Relaxed structures: InSn3Se4

Films of InSn3Se4 with (110) faces were cut to different thicknesses. Each has the bulk's composition, and bare surfaces. Indices refer to the conventional cell of the ordered crystal (P4/mmm). On the cubic axes of the simpler crystal in which In and Sn aren't told apart, (110) is of the type {100}. The in-plane lattice was held at the bulk's, and all atoms relaxed.

The (110) surface of InSn3Se4 (P4/mmm), 5.9 Å film, relaxed in r2SCAN:
16
Lattice="12.0316 0 0 0 5.9716 0 0 0 15.9503" pbc="T T F"
Se 0.042 0 6.435
Sn 3.025 0 6.54
Sn 9.089 0 6.54
Sn 6.057 2.986 6.557
Se 6.057 0 6.726
Se 2.983 2.986 6.7
Se 9.131 2.986 6.7
In 0.042 2.986 6.751
In 0.042 0 9.199
Se 6.057 2.986 9.224
Se 2.983 0 9.25
Se 9.131 0 9.25
Sn 6.057 0 9.393
Sn 3.025 2.986 9.41
Sn 9.089 2.986 9.41
Se 0.042 2.986 9.516

The (110) surface of InSn3Se4 (P4/mmm), 5.9 Å film, relaxed in PBEsol:
16
Lattice="11.9127 0 0 0 5.8999 0 0 0 15.9503" pbc="T T F"
Se 0.041 0 6.425
Sn 2.994 0 6.612
Se 5.997 0 6.647
Sn 9.001 0 6.612
Se 2.957 2.95 6.622
Sn 5.997 2.95 6.626
Se 9.038 2.95 6.622
In 0.041 2.95 6.764
In 0.041 0 9.186
Se 2.957 0 9.328
Sn 5.997 0 9.325
Se 9.038 0 9.328
Sn 2.994 2.95 9.338
Se 5.997 2.95 9.303
Sn 9.001 2.95 9.338
Se 0.041 2.95 9.525

The (110) surface of InSn3Se4 (P4/mmm), 8.9 Å film, relaxed in r2SCAN:
24
Lattice="12.0316 0 0 0 5.9716 0 0 0 18.9006" pbc="T T F"
In 0.042 2.986 6.516
Sn 3.118 0 6.56
Se 6.057 0 6.554
Sn 8.996 0 6.56
Se 3.112 2.986 6.556
Sn 6.057 2.986 6.563
Se 9.003 2.986 6.556
Se 0.042 0 6.84
In 0.042 0 9.45
Se 2.977 0 9.45
Sn 6.057 0 9.45
Se 9.137 0 9.45
Se 0.042 2.986 9.45
Sn 2.998 2.986 9.45
Se 6.057 2.986 9.45
Sn 9.117 2.986 9.45
Se 0.042 0 12.061
Sn 3.118 0 12.341
Se 6.057 0 12.346
Sn 8.996 0 12.341
Se 3.112 2.986 12.344
Sn 6.057 2.986 12.338
Se 9.003 2.986 12.344
In 0.042 2.986 12.385

The (110) surface of InSn3Se4 (P4/mmm), 8.9 Å film, relaxed in PBEsol:
24
Lattice="11.9127 0 0 0 5.8999 0 0 0 18.9006" pbc="T T F"
Se 0.041 0 6.585
Sn 3.029 0 6.588
Se 5.997 0 6.569
Sn 8.966 0 6.588
In 0.041 2.95 6.597
Se 3.043 2.95 6.551
Sn 5.997 2.95 6.58
Se 8.952 2.95 6.551
In 0.041 0 9.45
Se 2.961 0 9.45
Sn 5.997 0 9.45
Se 9.034 0 9.45
Se 0.041 2.95 9.45
Sn 2.988 2.95 9.45
Se 5.997 2.95 9.45
Sn 9.007 2.95 9.45
Se 0.041 0 12.315
Sn 3.029 0 12.312
Se 5.997 0 12.331
Sn 8.966 0 12.312
In 0.041 2.95 12.303
Se 3.043 2.95 12.35
Sn 5.997 2.95 12.32
Se 8.952 2.95 12.35

The (110) surface of InSn3Se4 (P4/mmm), 11.8 Å film, relaxed in r2SCAN:
32
Lattice="12.0316 0 0 0 5.9716 0 0 0 21.8509" pbc="T T F"
Sn 3.001 0 6.417
Sn 9.114 0 6.417
Sn 6.057 2.986 6.383
Se 6.057 0 6.523
Se 3.027 2.986 6.533
Se 9.088 2.986 6.533
Se 0.042 0 6.649
In 0.042 2.986 6.627
Se 2.986 0 9.143
Se 9.128 0 9.143
Se 6.057 2.986 9.106
Sn 6.057 0 9.217
Sn 3.075 2.986 9.247
Sn 9.04 2.986 9.247
In 0.042 0 9.423
Se 0.042 2.986 9.496
Se 0.042 0 12.355
In 0.042 2.986 12.427
Sn 3.075 0 12.604
Sn 9.04 0 12.604
Sn 6.057 2.986 12.634
Se 6.057 0 12.745
Se 2.986 2.986 12.708
Se 9.128 2.986 12.708
In 0.042 0 15.224
Se 0.042 2.986 15.202
Se 3.027 0 15.318
Se 9.088 0 15.318
Se 6.057 2.986 15.328
Sn 3.001 2.986 15.434
Sn 9.114 2.986 15.434
Sn 6.057 0 15.468

The (110) surface of InSn3Se4 (P4/mmm), 11.8 Å film, relaxed in PBEsol:
32
Lattice="11.9127 0 0 0 5.8999 0 0 0 21.8509" pbc="T T F"
Se 3 2.95 6.55
Se 8.994 2.95 6.55
Se 0.041 0 6.635
Sn 3.002 0 6.56
Se 5.997 0 6.562
Sn 8.993 0 6.56
Sn 5.997 2.95 6.558
In 0.041 2.95 6.672
Se 2.968 0 9.308
Sn 5.997 0 9.305
Se 9.027 0 9.308
Sn 3.021 2.95 9.304
Se 5.997 2.95 9.314
Sn 8.974 2.95 9.304
In 0.041 0 9.414
Se 0.041 2.95 9.508
Se 0.041 0 12.343
In 0.041 2.95 12.437
Sn 3.021 0 12.547
Se 5.997 0 12.537
Sn 8.974 0 12.547
Se 2.968 2.95 12.542
Sn 5.997 2.95 12.546
Se 9.027 2.95 12.542
In 0.041 0 15.179
Se 0.041 2.95 15.216
Se 3 0 15.301
Sn 5.997 0 15.293
Se 8.994 0 15.301
Sn 3.002 2.95 15.291
Se 5.997 2.95 15.289
Sn 8.993 2.95 15.291

The (110) surface of InSn3Se4 (P4/mmm), 14.8 Å film, relaxed in r2SCAN:
40
Lattice="12.0316 0 0 0 5.9716 0 0 0 24.8012" pbc="T T F"
Sn 3.037 0 6.498
Se 6.057 0 6.51
Sn 9.077 0 6.498
Se 3.045 2.986 6.505
Sn 6.057 2.986 6.484
Se 9.069 2.986 6.505
Se 0.042 0 6.605
In 0.042 2.986 6.63
Se 3.007 0 9.311
Sn 6.057 0 9.287
Se 9.108 0 9.311
Sn 3.035 2.986 9.319
Se 6.057 2.986 9.295
Sn 9.079 2.986 9.319
In 0.042 0 9.412
Se 0.042 2.986 9.491
Se 0.042 0 12.401
Sn 3.103 0 12.401
Se 6.057 0 12.401
Sn 9.012 0 12.401
In 0.042 2.986 12.401
Se 3.073 2.986 12.401
Sn 6.057 2.986 12.401
Se 9.042 2.986 12.401
Se 0.042 2.986 15.31
In 0.042 0 15.389
Se 3.007 0 15.49
Sn 6.057 0 15.514
Se 9.108 0 15.49
Sn 3.035 2.986 15.482
Se 6.057 2.986 15.506
Sn 9.079 2.986 15.482
Se 0.042 0 18.196
In 0.042 2.986 18.172
Sn 3.037 0 18.303
Se 6.057 0 18.291
Sn 9.077 0 18.303
Se 3.045 2.986 18.296
Sn 6.057 2.986 18.317
Se 9.069 2.986 18.296

The (110) surface of InSn3Se4 (P4/mmm), 14.8 Å film, relaxed in PBEsol:
40
Lattice="11.9127 0 0 0 5.8999 0 0 0 24.8012" pbc="T T F"
Se 3.012 2.95 6.539
Se 8.983 2.95 6.539
Se 0.041 0 6.595
Sn 3.015 0 6.577
Se 5.997 0 6.55
Sn 8.98 0 6.577
Sn 5.997 2.95 6.562
In 0.041 2.95 6.684
In 0.041 0 9.419
Se 2.985 0 9.377
Sn 5.997 0 9.35
Se 9.01 0 9.377
Sn 3.006 2.95 9.367
Se 5.997 2.95 9.367
Sn 8.989 2.95 9.367
Se 0.041 2.95 9.514
Se 0.041 0 12.401
Sn 3.044 0 12.401
Se 5.997 0 12.401
Sn 8.951 0 12.401
In 0.041 2.95 12.401
Se 3.039 2.95 12.401
Sn 5.997 2.95 12.401
Se 8.956 2.95 12.401
Se 0.041 2.95 15.287
In 0.041 0 15.382
Se 2.985 0 15.425
Se 9.01 0 15.425
Sn 3.006 2.95 15.434
Se 5.997 2.95 15.434
Sn 8.989 2.95 15.434
Sn 5.997 0 15.451
In 0.041 2.95 18.117
Se 0.041 0 18.206
Sn 3.015 0 18.225
Sn 8.98 0 18.225
Sn 5.997 2.95 18.24
Se 5.997 0 18.251
Se 3.012 2.95 18.262
Se 8.983 2.95 18.262
